Relaxed structures: BaPdGe2

In BaPdGe2, every Pd atom was replaced by Cu or Au. Each began in the structure of BaPdGe2, and the atoms and the lattice relaxed within its symmetry.

BaPdGe2 (R-3m), relaxed in AM05 (VASP):
{"group": "R-3m", "cell": {"a": 4.285, "c": 17.545}, "sites": [["Ba", "3a", 0, 0, 0], ["Ge", "6c", 0, 0, 0.2086], ["Pd", "3b", 0, 0, 0.5]]}

BaPdGe2 (R-3m), relaxed in MS2 (VASP):
{"group": "R-3m", "cell": {"a": 4.292, "c": 17.669}, "sites": [["Ba", "3a", 0, 0, 0], ["Ge", "6c", 0, 0, 0.2079], ["Pd", "3b", 0, 0, 0.5]]}

BaCuGe2 (R-3m), relaxed in AM05 (VASP):
{"group": "R-3m", "cell": {"a": 4.134, "c": 18.145}, "sites": [["Ba", "3a", 0, 0, 0], ["Cu", "3b", 0, 0, 0.5], ["Ge", "6c", 0, 0, 0.2101]]}

BaCuGe2 (R-3m), relaxed in MS2 (VASP):
{"group": "R-3m", "cell": {"a": 4.135, "c": 18.248}, "sites": [["Ba", "3a", 0, 0, 0], ["Cu", "3b", 0, 0, 0.5], ["Ge", "6c", 0, 0, 0.2094]]}

BaAuGe2 (R-3m), relaxed in PBEsol (our DFT code):
{"group": "R-3m", "cell": {"a": 4.329, "c": 17.742}, "sites": [["Au", "3b", 0, 0, 0.5], ["Ba", "3a", 0, 0, 0], ["Ge", "6c", 0, 0, 0.2153]]}

BaAuGe2 (R-3m), relaxed in AM05 (VASP):
{"group": "R-3m", "cell": {"a": 4.335, "c": 17.779}, "sites": [["Au", "3b", 0, 0, 0.5], ["Ba", "3a", 0, 0, 0], ["Ge", "6c", 0, 0, 0.2149]]}

BaAuGe2 (R-3m), relaxed in MS2 (VASP):
{"group": "R-3m", "cell": {"a": 4.335, "c": 17.913}, "sites": [["Au", "3b", 0, 0, 0.5], ["Ba", "3a", 0, 0, 0], ["Ge", "6c", 0, 0, 0.2141]]}

BaCuGe2 (R-3m), held on the lattice of BaPdGe2, relaxed in r2SCAN (our DFT code):
{"group": "R-3m", "cell": {"a": 4.308, "c": 17.847}, "sites": [["Ba", "3a", 0, 0, 0], ["Cu", "3b", 0, 0, 0.5], ["Ge", "6c", 0, 0, 0.2084]]}

BaCuGe2 (R-3m), held on the lattice of BaPdGe2, relaxed in PBEsol (our DFT code):
{"group": "R-3m", "cell": {"a": 4.278, "c": 17.512}, "sites": [["Ba", "3a", 0, 0, 0], ["Cu", "3b", 0, 0, 0.5], ["Ge", "6c", 0, 0, 0.2088]]}

BaCuGe2 (R-3m), held on the lattice of BaPdGe2, relaxed in AM05 (VASP):
{"group": "R-3m", "cell": {"a": 4.284, "c": 17.546}, "sites": [["Ba", "3a", 0, 0, 0], ["Cu", "3b", 0, 0, 0.5], ["Ge", "6c", 0, 0, 0.2084]]}

BaCuGe2 (R-3m), held on the lattice of BaPdGe2, relaxed in MS2 (VASP):
{"group": "R-3m", "cell": {"a": 4.292, "c": 17.669}, "sites": [["Ba", "3a", 0, 0, 0], ["Cu", "3b", 0, 0, 0.5], ["Ge", "6c", 0, 0, 0.2073]]}
